Co2PtRuSi4 (Pm)

Co2PtRuSi4 was modelled from Co2PtNiSi4 (Pm; itself made from NiSi by substitution) by replacing Ni by Ru.

Method
We optimised the atoms and lattice with plane-wave PBEsol in VASP, keeping the symmetry. For comparison we relaxed it with the machine-learned potential PET-OMat-S.

Computing times, on virtual CPUs of a shared server
Method | k-points | One run
PBEsol (VASP) | 8×12×7 | 3.4 min on 2 CPUs
SCAN (VASP) | 8×12×7 | 7.3 min on 6 CPUs
PET-OMat-S | n/a | under 1 s on 1 CPU
One run is the wall time to compute the 8-atom cell from scratch, at fixed geometry with those k-points, plus any analysis of its bands, orbitals and charges, which differs between methods.

The density of states is a broadened average over interpolated bands, and can be 20% or more from the value at the Fermi level itself. The properties listed below are for a state with no moment on Co.

Structure
Monoclinic, Pm (No. 6), with a = 5.419 Å, b = 3.059 Å, c = 6.111 Å, β = 90.3°
Si 1b (0.825, 1/2, 0.543), 1a (0.181, 0, 0.421), 1b (0.309, 1/2, 0.958), 1a (0.691, 0, 0.081)
Co 1b (0.495, 1/2, 0.295), 1b (0.994, 1/2, 0.203)
Ru 1a (0.003, 0, 0.807)
Pt 1a (0.503, 0, 0.692)

Properties
Method | Formation energy (eV/atom) | Volume per atom (Å³) | Bulk modulus (GPa) | Density of states at E_F (states/eV per atom)
PBEsol | −0.673 | 12.66 | n/a | 0.40
PET-OMat-S | −0.577 | 13.07 | 188 | n/a

It has no band gap in PBEsol, and the states at the Fermi level are mainly Co d.

Stability
At 0 K, PET-OMat-S finds no imaginary vibration in a supercell of 32 atoms.